Relaxed structures: SiGe5N8

In SiGe5N8, every N atom was replaced by P or As. Each began in the structure of SiGe5N8, and the atoms and the lattice relaxed within its symmetry.

SiGe5N8 (Pm), relaxed in PBE (SIESTA):
{"group": "Pm", "cell": {"a": 8.091, "b": 3.099, "c": 8.103, "beta": 119.93}, "sites": [["Ge", "1a", 0.4035, 0, 0.2398], ["Ge", "1a", 0.7707, 0, 0.1723], ["Ge", "1a", 0.8304, 0, 0.5943], ["Ge", "1b", 0.2385, 0.5, 0.83], ["Ge", "1b", 0.589, 0.5, 0.7595], ["N", "1a", 0.0397, 0, 0.3419], ["N", "1a", 0.3132, 0, 0.976], ["N", "1a", 0.6586, 0, 0.6845], ["N", "1a", 0.6668, 0, 0.3331], ["N", "1b", 0.3164, 0.5, 0.3023], ["N", "1b", 0.3255, 0.5, 0.6563], ["N", "1b", 0.7024, 0.5, 0.0256], ["N", "1b", 0.9739, 0.5, 0.6756], ["Si", "1b", 0.1713, 0.5, 0.4087]]}

SiGe5P8 (Pm), unstable to distortion according to a learned potential, relaxed in PBEsol (GPAW):
{"group": "Pm", "cell": {"a": 9.694, "b": 3.751, "c": 9.852, "beta": 119.13}, "sites": [["Ge", "1a", 0.1806, 0, 0.4046], ["Ge", "1a", 0.2093, 0, 0.8421], ["Ge", "1a", 0.5917, 0, 0.7887], ["Ge", "1b", 0.4045, 0.5, 0.2334], ["Ge", "1b", 0.8147, 0.5, 0.6103], ["P", "1a", 0.3149, 0, 0.6739], ["P", "1a", 0.4164, 0, 0.3852], ["P", "1a", 0.6479, 0, 0.0514], ["P", "1a", 0.9646, 0, 0.6161], ["P", "1b", 0.0428, 0.5, 0.2502], ["P", "1b", 0.36, 0.5, 0.9758], ["P", "1b", 0.5868, 0.5, 0.6411], ["P", "1b", 0.6804, 0.5, 0.3418], ["Si", "1b", 0.7855, 0.5, 0.1853]]}

SiGe5P8 (Pm), unstable to distortion according to a learned potential, relaxed in PBE (SIESTA):
{"group": "Pm", "cell": {"a": 9.946, "b": 3.824, "c": 10.054, "beta": 119.25}, "sites": [["Ge", "1a", 0.1772, 0, 0.4011], ["Ge", "1a", 0.2108, 0, 0.8398], ["Ge", "1a", 0.5938, 0, 0.7912], ["Ge", "1b", 0.4052, 0.5, 0.232], ["Ge", "1b", 0.8174, 0.5, 0.6123], ["P", "1a", 0.3171, 0, 0.6724], ["P", "1a", 0.4099, 0, 0.3793], ["P", "1a", 0.6503, 0, 0.0543], ["P", "1a", 0.9653, 0, 0.6174], ["P", "1b", 0.0364, 0.5, 0.2484], ["P", "1b", 0.359, 0.5, 0.974], ["P", "1b", 0.5937, 0.5, 0.6468], ["P", "1b", 0.6801, 0.5, 0.3434], ["Si", "1b", 0.7838, 0.5, 0.1876]]}
